Crystal record: Nb6SnBi (Pm-3)

This crystal was built from Nb3In (Pm-3n) by replacing 50% of the In by Bi in an ordered pattern, then replacing In by Sn.

Method
The DFT code relaxed the cell in PBEsol, with the DFT code's soft PAW datasets, plane waves to 420 eV, Gaussian smearing of 0.1 eV. A copy was also relaxed with the hybrid HSE06, the machine-learned potential MACE-MPA-0 and r2SCAN.

Computing times, on virtual CPUs of a shared AMD EPYC server
Method | k-points | One run
PBEsol | 7×7×7 | 15 s on 1 CPU
r2SCAN | 7×7×7 | 20 s on 1 CPU
HSE06 | 6×6×6 | 28 s on 6 CPUs
MACE-MPA-0 | n/a | under 1 s on 1 CPU
One run is the wall time to compute the 8-atom cell from scratch, at fixed geometry with those k-points, plus any analysis of its bands, orbitals and charges, which differs between methods.

PBEsol: This metal's shear constants change too much with the k-mesh or smearing to give. HSE06 tends to make a metal's bands too wide and its moments too large, so a GGA is often nearer to measurement. The density of states is a broadened average over interpolated bands, and can be 20% or more from the value at the Fermi level itself.

Structure
The crystal is cubic (Pm-3). Its primitive cell in fractional coordinates:
a, b, c = 5.286, 5.286, 5.286 Å; α, β, γ = 90°, 90°, 90°
Nb 0.2527 0 0.5
Nb 0.7473 0 0.5
Nb 0.5 0.7473 0
Nb 0.5 0.2527 0
Nb 0 0.5 0.7473
Nb 0 0.5 0.2527
Bi 0 0 0
Sn 0.5 0.5 0.5

Stability
At 0 K, PBEsol finds no imaginary vibration at the zone centre.

Properties
Property | Method and value
Formation energy (eV/atom) | PBEsol gives −0.131, HSE06 gives −0.204, MACE-MPA-0 gives −0.106, r2SCAN gives −0.141
Volume per atom (Å³) | PBEsol gives 18.46, HSE06 gives 18.68, MACE-MPA-0 gives 19.11, r2SCAN gives 18.94
Bulk modulus (GPa) | PBEsol gives 174, HSE06 gives 177, MACE-MPA-0 gives 155, r2SCAN gives 169
Density of states at E_F (states/eV per atom) | PBEsol gives 1.23, HSE06 gives 0.73, r2SCAN gives 1.14
Highest phonon at Γ (cm⁻¹) | PBEsol gives 203, HSE06 gives 228, MACE-MPA-0 gives 196, r2SCAN gives 199

It has no band gap in PBEsol, and the states at the Fermi level are mainly Nb d. It has none in HSE06 either.